Relaxed structures: WMoSe4

In WMoSe4, every Se atom was replaced by S or Te. Each began in the structure of WMoSe4, and the atoms and the lattice relaxed within its symmetry.

WMoSe4 (P-3m1), relaxed in rev-vdW-DF2 (VASP):
{"group": "P-3m1", "cell": {"a": 3.302, "c": 26.109}, "sites": [["Mo", "2d", "1/3", "2/3", 0.3753], ["Se", "2d", "1/3", "2/3", 0.0607], ["Se", "2d", "1/3", "2/3", 0.1899], ["Se", "2d", "1/3", "2/3", 0.5604], ["Se", "2d", "1/3", "2/3", 0.6889], ["W", "2d", "1/3", "2/3", 0.8747]]}

WMoS4 (P-3m1), relaxed in rev-vdW-DF2 (VASP):
{"group": "P-3m1", "cell": {"a": 3.168, "c": 24.73}, "sites": [["Mo", "2d", "1/3", "2/3", 0.3754], ["S", "2d", "1/3", "2/3", 0.0616], ["S", "2d", "1/3", "2/3", 0.1893], ["S", "2d", "1/3", "2/3", 0.5612], ["S", "2d", "1/3", "2/3", 0.688], ["W", "2d", "1/3", "2/3", 0.8745]]}

WMoS4 (P-3m1), held on the lattice of WMoSe4, relaxed in rev-vdW-DF2 (VASP):
{"group": "P-3m1", "cell": {"a": 3.303, "c": 26.115}, "sites": [["Mo", "2d", "1/3", "2/3", 0.3756], ["S", "2d", "1/3", "2/3", 0.0667], ["S", "2d", "1/3", "2/3", 0.1845], ["S", "2d", "1/3", "2/3", 0.5658], ["S", "2d", "1/3", "2/3", 0.683], ["W", "2d", "1/3", "2/3", 0.8744]]}
